Relaxed structures: K2IrO4

One point defect at a time was put into K2IrO4: O vacancy (next to 1 Ir); Ir vacancy. The perfect cell has 28 atoms. Its lattice was held, and the atoms relaxed.

K2IrO4 (C2/m), spin-polarized, relaxed in PBEsol:
{"group": "C2/m", "cell": {"a": 11.094, "b": 3.156, "c": 6.565, "beta": 117.94}, "sites": [["Ir", "2a", 0, 0, 0], ["K", "4i", 0.1614, 0.5, 0.6844], ["O", "4i", 0.0415, 0, 0.3046], ["O", "4i", 0.1234, 0.5, 0.0572]]}

A neutral O vacancy (next to 1 Ir) in K2IrO4 (C2/m), 28-atom cell, spin-polarized, relaxed in r2SCAN:
27
Lattice="-3.0753 -3.1571 5.8414 5.5581 -4.7357 0.0079 2.4829 4.7357 5.8493" pbc="T T T"
Ir 5.528 -4.727 0.044
O 5.119 -4.601 1.842
K 2.672 -3.161 1.833
O 3.12 -4.741 3.835
K -0.223 -1.608 3.943
K 5.325 -3.157 4.063
O 3.022 -1.671 4.063
K 5.221 0.056 4.091
O 2.916 1.602 4.078
Ir 2.573 -4.745 5.522
O 1.294 -3.265 5.549
O 1.305 -0.034 5.523
O 1.27 -6.204 5.574
O 6.83 -1.545 5.558
Ir 2.487 -1.607 5.866
Ir 2.465 1.569 5.87
O 3.665 -3.264 6.209
O -1.903 -1.493 6.203
O 3.667 -0.018 6.191
O 3.643 3.17 6.197
O 2.007 -1.702 7.656
K 5.258 -1.626 7.668
K -0.175 -0.003 7.708
O 2.008 1.571 7.655
K -0.43 -3.116 7.775
K 2.072 0.008 9.848
O -0.148 1.694 9.946

A neutral O vacancy (next to 1 Ir) in K2IrO4 (C2/m), 28-atom cell, spin-polarized, relaxed in PBEsol (doubtful):
27
Lattice="-3.0768 -3.1559 5.7992 5.547 -4.7339 0.0005 2.4702 4.7339 5.7997" pbc="T T T"
Ir 5.541 -4.706 0.047
O 5.106 -4.602 1.844
K 2.617 -3.158 1.869
O 3.155 -4.772 3.787
K -0.257 -1.61 3.898
K 5.327 -3.163 4.031
O 3.101 -1.66 4.029
O 2.922 1.598 4.026
K 5.228 0.067 4.086
O 1.298 -3.22 5.405
O 1.308 -0.039 5.448
Ir 2.564 -4.739 5.466
O 6.814 -1.551 5.518
O 1.289 -6.148 5.635
Ir 2.463 -1.61 5.807
Ir 2.457 1.575 5.817
O -1.868 -1.539 6.094
O 3.627 3.187 6.139
O 3.574 -3.295 6.222
O 3.641 -0.02 6.159
O 1.957 -1.697 7.594
K 5.251 -1.625 7.586
K -0.195 -0.019 7.626
O 1.98 1.56 7.604
K -0.391 -3.121 7.702
O 5.263 -3.056 9.818
K 2.025 0.021 9.77

A neutral Ir vacancy in K2IrO4 (C2/m), 28-atom cell, spin-polarized, relaxed in r2SCAN:
{"group": "P-1", "cell": {"a": 7.302, "b": 7.318, "c": 7.925, "alpha": 78.48, "beta": 81.47, "gamma": 87.75}, "sites": [["Ir", "1h", 0.5, 0.5, 0.5], ["Ir", "2i", 0.2561, 0.7601, 0.2485], ["K", "2i", 0.1016, 0.2682, 0.4134], ["K", "2i", 0.1437, 0.4592, 0.8385], ["K", "2i", 0.3008, 0.9888, 0.7022], ["K", "2i", 0.384, 0.2332, 0.0906], ["O", "2i", 0.0029, 0.2248, 0.1343], ["O", "2i", 0.0095, 0.8043, 0.2647], ["O", "2i", 0.239, 0.5749, 0.4877], ["O", "2i", 0.2485, 0.5497, 0.1614], ["O", "2i", 0.3024, 0.9319, 0.3726], ["O", "2i", 0.3138, 0.9097, 0.0385], ["O", "2i", 0.4717, 0.3243, 0.7266], ["O", "2i", 0.4737, 0.3127, 0.3925]]}

A neutral Ir vacancy in K2IrO4 (C2/m), 28-atom cell, spin-polarized, relaxed in PBEsol:
{"group": "P-1", "cell": {"a": 7.284, "b": 7.292, "c": 7.883, "alpha": 81.29, "beta": 78.86, "gamma": 87.71}, "sites": [["Ir", "1h", 0.5, 0.5, 0.5], ["Ir", "2i", 0.2439, 0.7464, 0.7517], ["K", "2i", 0.0118, 0.6977, 0.3013], ["K", "2i", 0.2285, 0.3756, 0.09], ["K", "2i", 0.2683, 0.0992, 0.4063], ["K", "2i", 0.4649, 0.1466, 0.8391], ["O", "2i", 0.0584, 0.7072, 0.6338], ["O", "2i", 0.1003, 0.6841, 0.9629], ["O", "2i", 0.2026, 0.9927, 0.7281], ["O", "2i", 0.2163, 0.9975, 0.1258], ["O", "2i", 0.3094, 0.4744, 0.3906], ["O", "2i", 0.3251, 0.478, 0.7259], ["O", "2i", 0.4241, 0.7596, 0.5164], ["O", "2i", 0.4524, 0.7603, 0.8479]]}
